Relaxed structures: NaTi2Cl6

In NaTi2Cl6, every Ti atom was replaced by Zr or Hf. Each began in the structure of NaTi2Cl6, and the atoms and the lattice relaxed within its symmetry.

NaTi2Cl6 (P-31m), spin-polarized, relaxed in PBEsol (doubtful: it relaxed to a cell whose proportions differ from the given one's by over 8%):
{"group": "P-31m", "cell": {"a": 5.997, "c": 6.615}, "sites": [["Cl", "6k", 0, 0.3419, 0.2839], ["Na", "1a", 0, 0, 0], ["Ti", "2d", "1/3", "2/3", 0.5]]}

NaZr2Cl6 (P-31m), unstable to distortion according to a learned potential, relaxed in PBEsol:
{"group": "P-31m", "cell": {"a": 6.007, "c": 7.032}, "sites": [["Cl", "6k", 0, 0.3303, 0.2775], ["Na", "1a", 0, 0, 0], ["Zr", "2d", "1/3", "2/3", 0.5]]}

NaHf2Cl6 (P-31m), unstable to distortion according to a learned potential, relaxed in PBEsol:
{"group": "P-31m", "cell": {"a": 5.926, "c": 7.084}, "sites": [["Cl", "6k", 0, 0.3309, 0.2804], ["Hf", "2d", "1/3", "2/3", 0.5], ["Na", "1a", 0, 0, 0]]}

NaZr2Cl6 (P-31m), held on the lattice of NaTi2Cl6, relaxed in r2SCAN:
{"group": "P-31m", "cell": {"a": 6.242, "c": 6.284}, "sites": [["Cl", "6k", 0, 0.3388, 0.256], ["Na", "1a", 0, 0, 0], ["Zr", "2d", "1/3", "2/3", 0.5]]}

NaZr2Cl6 (P-31m), held on the lattice of NaTi2Cl6, relaxed in PBEsol (doubtful: it relaxed to a cell whose proportions differ from the given one's by over 8%):
{"group": "P-31m", "cell": {"a": 5.997, "c": 6.615}, "sites": [["Cl", "6k", 0, 0.3344, 0.2637], ["Na", "1a", 0, 0, 0], ["Zr", "2d", "1/3", "2/3", 0.5]]}
